Relaxed structures: V6GaGe

One point defect at a time was put into V6GaGe: Ge vacancy; Ga-on-Ge antisite. The perfect cell has 32 atoms. Its lattice was held, and the atoms relaxed.

A neutral Ge vacancy in V6GaGe (Pm-3), 32-atom cell, spin-polarized, relaxed in PBEsol (GPAW):
{"group": "Im-3", "cell": {"a": 9.46}, "sites": [["Ga", "8c", 0.25, 0.25, 0.25], ["Ge", "6b", 0, 0, 0.5], ["V", "24g", 0, 0.121, 0.2529], ["V", "24g", 0, 0.3728, 0.2487]]}

A neutral Ga-on-Ge antisite in V6GaGe (Pm-3), 32-atom cell, spin-polarized, relaxed in PBEsol (GPAW):
{"group": "Im-3", "cell": {"a": 9.46}, "sites": [["Ga", "2a", 0, 0, 0], ["Ga", "8c", 0.25, 0.25, 0.25], ["Ge", "6b", 0, 0, 0.5], ["V", "24g", 0, 0.1234, 0.2524], ["V", "24g", 0, 0.3754, 0.2493]]}
